Computed properties of ZnInAsS (R3m)

ZnInAsS was derived from ZnInAsSe (R3m) by replacing Se by S.

Method
The geometry is from HSE06 (VASP, 450 eV cutoff) under symmetry constraints. Values from r2SCAN (VASP) and the machine-learned potential PET-OMAD-S follow a separate relaxation.

Computing times, on virtual CPUs of a shared Intel Xeon server
Method | k-points | One run
HSE06 (VASP) | 5×5×5 | not given
r2SCAN (VASP) | 8×8×8 | not given
TASK (GPAW) | 8×8×8 | 5.3 min on 2 CPUs
N12-SX (VASP) | 5×5×5 | not given
PET-OMAD-S | n/a | under 1 s on 1 CPU
One run is the wall time to compute the 4-atom cell from scratch, at fixed geometry with those k-points, plus any analysis of its bands, orbitals and charges, which differs between methods. Semilocal runs correct the energies, forces and stresses of HSE06 (VASP) for a coarse k-mesh, and a single run's time leaves them out.

The formation energy's elemental references include the S8 molecule.

Structure
The crystal is trigonal, R3m (No. 160, hexagonal axes), with a = 4.125 Å, c = 19.947 Å. Its sites are Zn 3a (0, 0, 0.9972); As 3a (0, 0, 0.1196); S 3a (0, 0, 0.6273); In 3a (0, 0, 1/2). Zn has 1 As at 2.44 and 3 S at 2.49 Å; In has 3 As at 2.56 and 1 S at 2.54 Å.

Stability
At 0 K, PBEsol in the program Quantum ESPRESSO finds no imaginary vibration at the zone centre.

Properties
Property | Method and value
Band gap (eV) | HSE06 gives 0.91, r2SCAN gives 0.51
Formation energy (eV/atom) | HSE06 gives −0.553, r2SCAN gives −0.575, PET-OMAD-S gives −0.405
Volume per atom (Å³) | HSE06 gives 24.49, r2SCAN gives 24.30, PET-OMAD-S gives 23.97
Bulk modulus (GPa) | PET-OMAD-S gives 59
Harmonic-mean electron mass (m_e) | r2SCAN gives 0.086
Harmonic-mean hole mass (m_e) | r2SCAN gives 0.15

In HSE06 the valence edge is mainly As p; the conduction edge is mainly Zn s and S s. PBEsol+D3 in the program GPAW disagrees on the band gap, giving 0.00 eV. PBEsol in the program Quantum ESPRESSO disagrees on the band gap, giving 0.00 eV.